Relaxed structures: HfIr5Al4

Films of HfIr5Al4 with (110) faces were cut to different thicknesses. Each has the bulk's composition, and bare surfaces. The in-plane lattice was held at the bulk's, and all atoms relaxed.

The (110) surface of HfIr5Al4 (P4/mmm), 4.2 Å film, relaxed in r2SCAN:
20
Lattice="15.9999 0 0 0 4.2062 0 0 0 15.0975" pbc="T T F"
Hf 0 2.103 6.334
Ir 4.847 0 6.534
Ir 8 0 6.536
Ir 11.153 0 6.534
Al 3.342 2.103 6.459
Al 6.433 2.103 6.517
Al 9.567 2.103 6.517
Al 12.658 2.103 6.459
Ir 1.705 0 6.579
Ir 14.295 0 6.579
Ir 1.705 2.103 8.519
Ir 14.295 2.103 8.519
Al 3.342 0 8.639
Al 6.433 0 8.581
Al 9.567 0 8.581
Al 12.658 0 8.639
Ir 4.847 2.103 8.563
Ir 8 2.103 8.562
Ir 11.153 2.103 8.563
Hf 0 0 8.763

The (110) surface of HfIr5Al4 (P4/mmm), 4.2 Å film, relaxed in PBEsol:
20
Lattice="15.9758 0 0 0 4.1949 0 0 0 15.0975" pbc="T T F"
Hf 0 2.097 6.333
Al 3.338 2.097 6.418
Al 12.638 2.097 6.418
Al 6.42 2.097 6.482
Al 9.556 2.097 6.482
Ir 1.708 0 6.603
Ir 4.84 0 6.552
Ir 7.988 0 6.558
Ir 11.136 0 6.552
Ir 14.268 0 6.603
Ir 1.708 2.097 8.495
Ir 4.84 2.097 8.546
Ir 7.988 2.097 8.54
Ir 11.136 2.097 8.546
Ir 14.268 2.097 8.495
Al 6.42 0 8.616
Al 9.556 0 8.616
Al 3.338 0 8.68
Al 12.638 0 8.68
Hf 0 0 8.764

The (110) surface of HfIr5Al4 (P4/mmm), 6.3 Å film, relaxed in r2SCAN:
30
Lattice="15.9999 0 0 0 4.2062 0 0 0 17.1949" pbc="T T F"
Hf 0 2.103 6.181
Al 3.302 2.103 6.356
Al 12.698 2.103 6.356
Ir 1.785 0 6.542
Ir 14.215 0 6.542
Al 6.412 2.103 6.459
Al 9.588 2.103 6.459
Ir 4.871 0 6.598
Ir 8 0 6.614
Ir 11.129 0 6.598
Hf 0 0 8.597
Al 3.3 0 8.597
Al 6.418 0 8.597
Al 9.582 0 8.597
Al 12.699 0 8.597
Ir 1.67 2.103 8.597
Ir 4.807 2.103 8.597
Ir 8 2.103 8.597
Ir 11.193 2.103 8.597
Ir 14.329 2.103 8.597
Ir 4.871 0 10.597
Ir 8 0 10.581
Ir 11.129 0 10.597
Ir 1.785 0 10.653
Ir 14.215 0 10.653
Al 6.412 2.103 10.736
Al 9.588 2.103 10.736
Al 3.302 2.103 10.839
Al 12.698 2.103 10.839
Hf 0 2.103 11.014

The (110) surface of HfIr5Al4 (P4/mmm), 6.3 Å film, relaxed in PBEsol:
30
Lattice="15.9758 0 0 0 4.1949 0 0 0 17.1949" pbc="T T F"
Hf 0 2.097 6.22
Al 3.315 2.097 6.358
Al 6.414 2.097 6.443
Al 9.561 2.097 6.443
Al 12.66 2.097 6.358
Ir 1.794 0 6.564
Ir 4.877 0 6.602
Ir 7.988 0 6.615
Ir 11.099 0 6.602
Ir 14.181 0 6.564
Hf 0 0 8.597
Al 3.311 0 8.597
Al 6.417 0 8.597
Al 9.559 0 8.597
Al 12.665 0 8.597
Ir 1.672 2.097 8.597
Ir 4.812 2.097 8.597
Ir 7.988 2.097 8.597
Ir 11.164 2.097 8.597
Ir 14.304 2.097 8.597
Ir 1.794 0 10.631
Ir 4.877 0 10.593
Ir 7.988 0 10.58
Ir 11.099 0 10.593
Ir 14.181 0 10.631
Al 3.315 2.097 10.837
Al 6.414 2.097 10.752
Al 9.561 2.097 10.752
Al 12.66 2.097 10.837
Hf 0 2.097 10.975

The (110) surface of HfIr5Al4 (P4/mmm), 8.4 Å film, relaxed in r2SCAN:
40
Lattice="15.9999 0 0 0 4.2062 0 0 0 19.2924" pbc="T T F"
Hf 0 2.103 6.248
Al 3.4 2.103 6.378
Al 6.469 2.103 6.396
Al 9.531 2.103 6.396
Al 12.6 2.103 6.378
Ir 1.861 0 6.572
Ir 4.935 0 6.591
Ir 8 0 6.578
Ir 11.065 0 6.591
Ir 14.138 0 6.572
Hf 0 0 8.532
Al 3.398 0 8.596
Al 6.473 0 8.577
Al 9.527 0 8.577
Al 12.602 0 8.596
Ir 1.843 2.103 8.593
Ir 4.955 2.103 8.631
Ir 8 2.103 8.632
Ir 11.045 2.103 8.631
Ir 14.157 2.103 8.593
Ir 1.843 0 10.699
Ir 4.955 0 10.661
Ir 8 0 10.66
Ir 11.045 0 10.661
Ir 14.157 0 10.699
Al 3.398 2.103 10.696
Al 6.473 2.103 10.716
Al 9.527 2.103 10.716
Al 12.602 2.103 10.696
Hf 0 2.103 10.76
Ir 1.861 2.103 12.72
Ir 4.935 2.103 12.701
Ir 8 2.103 12.714
Ir 11.065 2.103 12.701
Ir 14.138 2.103 12.72
Al 3.4 0 12.915
Al 6.469 0 12.897
Al 9.531 0 12.897
Al 12.6 0 12.915
Hf 0 0 13.044

The (110) surface of HfIr5Al4 (P4/mmm), 8.4 Å film, relaxed in PBEsol:
40
Lattice="15.9758 0 0 0 4.1949 0 0 0 19.2924" pbc="T T F"
Hf 0 2.097 6.253
Al 3.386 2.097 6.367
Al 6.455 2.097 6.386
Al 9.52 2.097 6.386
Al 12.59 2.097 6.367
Ir 1.85 0 6.586
Ir 4.921 0 6.602
Ir 7.988 0 6.588
Ir 11.054 0 6.602
Ir 14.126 0 6.586
Hf 0 0 8.532
Al 3.383 0 8.603
Al 6.46 0 8.585
Al 9.516 0 8.585
Al 12.593 0 8.603
Ir 1.818 2.097 8.591
Ir 4.935 2.097 8.63
Ir 7.988 2.097 8.631
Ir 11.041 2.097 8.63
Ir 14.158 2.097 8.591
Ir 1.818 0 10.702
Ir 4.935 0 10.662
Ir 7.988 0 10.661
Ir 11.041 0 10.662
Ir 14.158 0 10.702
Al 3.383 2.097 10.689
Al 6.46 2.097 10.707
Al 9.516 2.097 10.707
Al 12.593 2.097 10.689
Hf 0 2.097 10.761
Ir 1.85 2.097 12.706
Ir 4.921 2.097 12.691
Ir 7.988 2.097 12.704
Ir 11.054 2.097 12.691
Ir 14.126 2.097 12.706
Al 3.386 0 12.926
Al 6.455 0 12.906
Al 9.52 0 12.906
Al 12.59 0 12.926
Hf 0 0 13.04
